Relaxed structures: Y3Rh4In7

One point defect at a time was put into Y3Rh4In7: Rh-on-In antisite (site 2 of 4); In interstitial. The perfect cell has 28 atoms. Its lattice was held, and the atoms relaxed.

Y3Rh4In7 (P-1), relaxed in r2SCAN:
{"group": "P-1", "cell": {"a": 4.42, "b": 8.366, "c": 9.109, "alpha": 68.91, "beta": 75.96, "gamma": 74.68}, "sites": [["In", "1g", 0, 0.5, 0.5], ["In", "2i", 0.1619, 0.1028, 0.5734], ["In", "2i", 0.3172, 0.341, 0.0255], ["In", "2i", 0.4934, 0.7289, 0.2837], ["Rh", "2i", 0.1132, 0.6022, 0.1703], ["Rh", "2i", 0.3305, 0.06, 0.2791], ["Y", "1a", 0, 0, 0], ["Y", "2i", 0.3047, 0.682, 0.7077]]}

Y3Rh4In7 (P-1), relaxed in PBEsol:
{"group": "P-1", "cell": {"a": 4.378, "b": 8.309, "c": 9.044, "alpha": 103.35, "beta": 104.01, "gamma": 105.28}, "sites": [["In", "1h", 0.5, 0.5, 0.5], ["In", "2i", 0.2218, 0.7284, 0.7157], ["In", "2i", 0.2656, 0.1037, 0.4276], ["In", "2i", 0.3412, 0.6582, 0.025], ["Rh", "2i", 0.2856, 0.3991, 0.1711], ["Rh", "2i", 0.3916, 0.0606, 0.7223], ["Y", "1a", 0, 0, 0], ["Y", "2i", 0.013, 0.3173, 0.7078]]}

A neutral Rh-on-In antisite (site 2 of 4) in Y3Rh4In7 (P-1), 28-atom cell, relaxed in r2SCAN:
28
Lattice="-8.0684 2.2101 -0.0025 0 8.8403 0 -2.791 -2.2101 -8.3845" pbc="T T T"
Y -10.693 4.346 -8.291
Y -10.704 0.062 -8.182
In -7.862 2.205 -8.185
In -7.944 6.627 -8.155
Rh -5.371 2.23 -6.856
Rh -5.464 6.62 -6.928
Rh -9.634 2.211 -6.225
Rh -9.556 6.661 -6.08
Y -7.45 4.404 -5.961
In -4.212 -0.064 -5.908
In -4.113 4.514 -5.947
Y -7.663 8.847 -5.877
In -2.464 2.205 -4.891
Rh -2.779 6.684 -4.871
In -5.437 6.634 -4.156
In -5.542 2.193 -4.144
In -8.581 2.19 -3.686
In -8.451 6.622 -3.611
Y -3.384 4.481 -2.569
Rh -1.379 6.613 -2.519
Y -3.437 8.78 -2.489
Rh -1.325 2.202 -2.427
In -6.718 4.393 -2.321
In -6.793 8.854 -2.243
Rh -5.256 2.196 -1.431
Rh -5.245 6.634 -1.438
In -2.762 2.234 -0.197
In -2.672 6.605 -0.216

A neutral Rh-on-In antisite (site 2 of 4) in Y3Rh4In7 (P-1), 28-atom cell, relaxed in PBEsol:
28
Lattice="-8.0151 2.189 0.0033 0 8.756 0 -2.7665 -2.189 -8.3276" pbc="T T T"
Y -10.618 4.308 -8.227
Y -10.625 0.053 -8.106
In -7.796 2.182 -8.125
In -7.877 6.566 -8.101
Rh -5.432 6.557 -6.865
Rh -5.335 2.207 -6.809
Rh -9.567 2.181 -6.189
Rh -9.504 6.608 -6.061
In -4.182 -0.06 -5.85
Y -7.402 4.366 -5.92
In -4.1 4.462 -5.883
Y -7.599 8.762 -5.837
In -2.445 2.185 -4.86
Rh -2.735 6.612 -4.846
In -5.503 2.172 -4.114
In -5.398 6.572 -4.115
In -8.512 2.172 -3.669
In -8.395 6.561 -3.605
Y -3.358 4.432 -2.543
Rh -1.382 6.552 -2.51
Y -3.406 8.702 -2.471
Rh -1.322 2.184 -2.409
In -6.678 4.353 -2.289
In -6.753 8.769 -2.221
Rh -5.209 2.176 -1.425
Rh -5.203 6.571 -1.42
In -2.736 2.209 -0.186
In -2.651 6.547 -0.211

A neutral In interstitial in Y3Rh4In7 (P-1), 28-atom cell, relaxed in r2SCAN:
29
Lattice="-8.0684 2.2101 -0.0025 0 8.8403 0 -2.791 -2.2101 -8.3845" pbc="T T T"
In -7.765 6.604 -8.17
In -8.127 2.209 -8.121
In -3.358 -0.038 -8.021
Rh -5.583 2.165 -6.985
Rh -5.187 6.761 -6.993
Rh -9.595 6.581 -6.237
In -4.178 4.347 -6.078
Rh -9.777 2.222 -5.972
Y -7.509 4.382 -5.981
Y -7.642 8.85 -5.855
In -4.486 0.095 -5.459
In -2.548 6.562 -4.869
In -2.447 2.27 -4.73
In -5.538 2.464 -4.224
In -5.517 6.42 -4.244
In -8.499 6.562 -3.672
In -8.434 2.281 -3.566
In -6.475 8.775 -2.672
Y -3.249 8.813 -2.454
Y -3.425 4.486 -2.415
Rh -1.11 6.592 -2.382
In -6.767 4.484 -2.285
Rh -1.378 2.265 -2.203
Rh -5.441 2.187 -1.542
Rh -5.205 6.625 -1.442
In -3.214 2.257 -0.198
In -2.714 6.636 -0.222
Y -7.712 7.122 -0.18
Y -7.793 10.467 -0.21

A neutral In interstitial in Y3Rh4In7 (P-1), 28-atom cell, relaxed in PBEsol:
29
Lattice="-8.0151 2.189 0.0033 0 8.756 0 -2.7665 -2.189 -8.3276" pbc="T T T"
In -8.062 2.184 -8.057
In -7.719 6.544 -8.125
In -3.334 -0.016 -7.944
Rh -5.163 6.697 -6.952
Rh -5.52 2.129 -6.936
Rh -9.52 6.52 -6.198
In -4.141 4.311 -6.045
Rh -9.688 2.196 -5.913
Y -7.462 4.347 -5.946
Y -7.578 8.759 -5.817
In -4.447 0.079 -5.391
In -2.518 6.491 -4.817
In -2.436 2.251 -4.697
In -5.496 2.46 -4.202
In -5.477 6.333 -4.218
In -8.434 6.497 -3.653
In -8.36 2.262 -3.528
In -6.425 8.686 -2.663
Y -3.4 4.439 -2.393
Rh -1.101 6.526 -2.354
Y -3.216 8.723 -2.43
Rh -1.372 2.247 -2.18
In -6.73 4.451 -2.25
Rh -5.419 2.171 -1.54
Rh -5.168 6.559 -1.435
In -3.2 2.229 -0.204
In -2.705 6.567 -0.219
Y -7.678 7.069 -0.192
Y -7.755 10.381 -0.201
